Orthorhombic AgCr5O8 from first principles

The starting structure is that of LiGa5O8 (Pmna), with Ga replaced by Cr, and Li replaced by Ag.

Method
VASP relaxed the atoms and the lattice in PBE+U, with PBE PAW potentials (O, Cr_pv, Ag), a 520 eV cutoff, Gaussian smearing of 0.05 eV, U = 3.7 eV on Cr d and 4×4×3 k-points along the computed cell's own vectors. r2SCAN was run once at that geometry, with no U, from the same starting spins. Its potential for Cr has the 3p shell in the core. The spins are collinear and spin–orbit coupling is left out, so no moment has an orbital part. An atom's moment is the part within a sphere round it, so the atoms' moments needn't add up to the cell's. In a test, such moments on V to Ni lay typically 0.2 to 0.4 μB from measured ordered moments. In a test, a search of spin orders like the one below ended with antiparallel spins for three in four known antiferromagnets, and with parallel ones for seven in eight ferromagnets.

Computing times, on virtual CPUs of a shared Intel Xeon server
Method | k-points | Work | Runs | Total CPU time
PBE+U (VASP) | 4×4×3 | 1 cell of 28 atoms, relaxed | 4 | 4.2 h
r2SCAN (VASP) | 4×4×3 | 1 cell of 28 atoms, fixed geometry | 1 | 96 min
A total includes any relaxation, mostly from another method's geometry, and further runs for band edges, spin states, other properties or references, whose cells and meshes can differ.

The PBE+U formation energy is against the pure elements, each relaxed by the same method but with no U on Cr. It includes the fitted corrections of Wang et al. (2021) that the Materials Project uses: −0.687 eV for each O and −1.999 eV for each Cr. In a test on known compounds, such values lay typically 0.05 eV per atom from measured enthalpies, and over 0.18 in one case of ten. It doesn't show whether the crystal is stable against other compounds.

Results
Property | Method and value
Net spin moment of the 28-atom cell | PBE+U gives 30.00 μB, r2SCAN gives 29.99 μB
Formation energy | PBE+U gives −1.899 eV/atom
Volume | PBE+U gives 11.37 Å³ per atom

In PBE+U the state given has parallel spins, and a gap at the computed k-points. Its spins started with sizes of 4 μB on Cr. The crystal was first relaxed from a start with parallel spins, and two other patterns of signs were then tried at that geometry. The first state is the one given. The nearest other had antiparallel spins that don't cancel, with a net moment of 6.00 μB for this cell, and lay 22 meV per atom of Cr above it. An order that wasn't tried may lie lower. The relaxation kept the symmetry of the atoms and their starting spins. Any distortions of under 0.02 Å were then averaged out.

Structure
The crystal is orthorhombic, Pmna (No. 53), with a = 6.108 Å, b = 6.449 Å, c = 8.079 Å. These and the sites are of the conventional cell, and the computed one has 28 atoms.

Element | Site | Position | Spin moment in PBE+U (μB) | Spin moment in r2SCAN (μB)
O | 4h | 0, 0.0330, 0.2509 | −0.07 | −0.04
O | 8i | 0.2372, 0.2159, 0.5021 | −0.10 | −0.06
O | 4h | 0, 0.4567, 0.2098 | −0.05 | −0.01
Cr | 4h | 0, 0.7526, 0.1284 | 3.10 | 3.03
Cr | 2b | 0, 0, 1/2 | 2.98 | 2.92
Cr | 4g | 1/4, 0.2479, 1/4 | 3.02 | 2.97
Ag | 2c | 0, 1/2, 1/2 | −0.07 | −0.04